Tetragonal IrPt8 from first principles

IrPt8 was derived from IrNi8 (I4/mmm) by replacing Ni by Ru, then replacing Ru by Fe, then replacing Fe by Pt.

How was it computed?
The geometry is from PBEsol (our DFT code, 420 eV cutoff) under symmetry constraints. Single-point runs followed with SCAN+rVV10 (VASP). Values from the machine-learned potential SevenNet-0 follow a separate relaxation.

Computing times, on virtual CPUs of a shared AMD EPYC server
Method | k-points | One run
PBEsol (our DFT code) | 10×10×10 | 81 s on 1 CPU
SCAN+rVV10 (VASP) | 10×10×10 | not given
r2SCAN (our DFT code) | 10×10×10 | 70 s on 1 CPU
SevenNet-0 | n/a | under 1 s on 1 CPU
One run is the wall time to compute the 9-atom cell from scratch, at fixed geometry with those k-points, plus any analysis of its bands, orbitals and charges, which differs between methods.

SCAN+rVV10 is the meta-GGA SCAN with nonlocal correlation for dispersion forces. The density of states is a broadened average over interpolated bands, and can be 20% or more from the value at the Fermi level itself.

Where are the atoms?
data_IrPt8
_symmetry_space_group_name_H-M 'I4/mmm'
_symmetry_Int_Tables_number 139
_cell_length_a 8.298
_cell_length_b 8.298
_cell_length_c 3.903
_cell_angle_alpha 90
_cell_angle_beta 90
_cell_angle_gamma 90
loop_
_atom_site_label
_atom_site_fract_x
_atom_site_fract_y
_atom_site_fract_z
Pt1 0.3349 0.3349 0
Pt2 0 0.3316 0
Ir1 0 0 0

What does the calculation predict?
Property | PBEsol | SevenNet-0 | SCAN+rVV10
Formation energy (eV/atom) | 0.036 | 0.030 | n/a
Volume per atom (Å³) | 14.93 | 15.63 | n/a
Bulk modulus (GPa) | n/a | 247 | n/a
Density of states at E_F (states/eV per atom) | 1.76 | n/a | 1.61
Highest phonon at Γ (cm⁻¹) | 173 | 146 | n/a

It has no band gap in PBEsol, and the states at the Fermi level are mainly Pt d. The hybrid HSE06 in our DFT code has no result, as it relaxes the crystal to another structure.

What is known of its stability?
At 0 K, PBEsol finds no imaginary vibration at the zone centre. In PBEsol it is unstable against its elements.